Relaxed structures: LaZnGe2

In LaZnGe2, every Ge atom was replaced by Si or Sn. Each began in the structure of LaZnGe2, and the atoms and the lattice relaxed within its symmetry.

LaZnSn2 (P21/m), held on the lattice of LaZnGe2, relaxed in PBEsol (VASP):
{"group": "P2_1/m", "cell": {"a": 4.406, "b": 4.447, "c": 8.767, "beta": 104.51}, "sites": [["La", "2e", 0.0998, 0.25, 0.2203], ["Sn", "2e", 0.2642, 0.75, 0.5011], ["Sn", "2e", 0.4375, 0.75, 0.0702], ["Zn", "2e", 0.3005, 0.25, 0.6544]]}
